Relaxed structures: Ca2GeO4

In Ca2GeO4 at 16 GPa, every Ca atom was replaced by Mg or Pb. Each began in the structure of Ca2GeO4, and the atoms and the lattice relaxed at 16 GPa within its symmetry.

Ca2GeO4 (I4/mmm), at 16 GPa, relaxed in PBEsol (GPAW):
{"group": "I4/mmm", "cell": {"a": 3.633, "c": 11.393}, "sites": [["Ca", "4e", 0, 0, 0.354], ["Ge", "2a", 0, 0, 0], ["O", "4c", 0, 0.5, 0], ["O", "4e", 0, 0, 0.1646]]}

Ca2GeO4 (I4/mmm), at 16 GPa, relaxed in vdW-DF-cx (VASP):
{"group": "I4/mmm", "cell": {"a": 3.647, "c": 11.419}, "sites": [["Ca", "4e", 0, 0, 0.354], ["Ge", "2a", 0, 0, 0], ["O", "4c", 0, 0.5, 0], ["O", "4e", 0, 0, 0.1655]]}

Mg2GeO4 (I4/mmm), at 16 GPa, relaxed in HSE06 (VASP):
{"group": "I4/mmm", "cell": {"a": 3.563, "c": 10.424}, "sites": [["Ge", "2a", 0, 0, 0], ["Mg", "4e", 0, 0, 0.3529], ["O", "4c", 0, 0.5, 0], ["O", "4e", 0, 0, 0.1741]]}

Mg2GeO4 (I4/mmm), at 16 GPa, relaxed in PBEsol (GPAW):
{"group": "I4/mmm", "cell": {"a": 3.594, "c": 10.453}, "sites": [["Ge", "2a", 0, 0, 0], ["Mg", "4e", 0, 0, 0.3537], ["O", "4c", 0, 0.5, 0], ["O", "4e", 0, 0, 0.1748]]}

Mg2GeO4 (I4/mmm), at 16 GPa, relaxed in r2SCAN (VASP):
{"group": "I4/mmm", "cell": {"a": 3.568, "c": 10.439}, "sites": [["Ge", "2a", 0, 0, 0], ["Mg", "4e", 0, 0, 0.353], ["O", "4c", 0, 0.5, 0], ["O", "4e", 0, 0, 0.1743]]}

Mg2GeO4 (I4/mmm), at 16 GPa, relaxed in vdW-DF-cx (VASP):
{"group": "I4/mmm", "cell": {"a": 3.614, "c": 10.488}, "sites": [["Ge", "2a", 0, 0, 0], ["Mg", "4e", 0, 0, 0.3537], ["O", "4c", 0, 0.5, 0], ["O", "4e", 0, 0, 0.1754]]}

Pb2GeO4 (I4/mmm), at 16 GPa, relaxed in HSE06 (VASP):
{"group": "I4/mmm", "cell": {"a": 3.727, "c": 12.354}, "sites": [["Ge", "2a", 0, 0, 0], ["O", "4c", 0, 0.5, 0], ["O", "4e", 0, 0, 0.1506], ["Pb", "4e", 0, 0, 0.351]]}

Pb2GeO4 (I4/mmm), at 16 GPa, relaxed in PBEsol (GPAW):
{"group": "I4/mmm", "cell": {"a": 3.733, "c": 12.266}, "sites": [["Ge", "2a", 0, 0, 0], ["O", "4c", 0, 0.5, 0], ["O", "4e", 0, 0, 0.1532], ["Pb", "4e", 0, 0, 0.3506]]}

Pb2GeO4 (I4/mmm), at 16 GPa, relaxed in r2SCAN (VASP):
{"group": "I4/mmm", "cell": {"a": 3.734, "c": 12.381}, "sites": [["Ge", "2a", 0, 0, 0], ["O", "4c", 0, 0.5, 0], ["O", "4e", 0, 0, 0.151], ["Pb", "4e", 0, 0, 0.3505]]}

Pb2GeO4 (I4/mmm), at 16 GPa, relaxed in vdW-DF-cx (VASP):
{"group": "I4/mmm", "cell": {"a": 3.74, "c": 12.285}, "sites": [["Ge", "2a", 0, 0, 0], ["O", "4c", 0, 0.5, 0], ["O", "4e", 0, 0, 0.1544], ["Pb", "4e", 0, 0, 0.351]]}
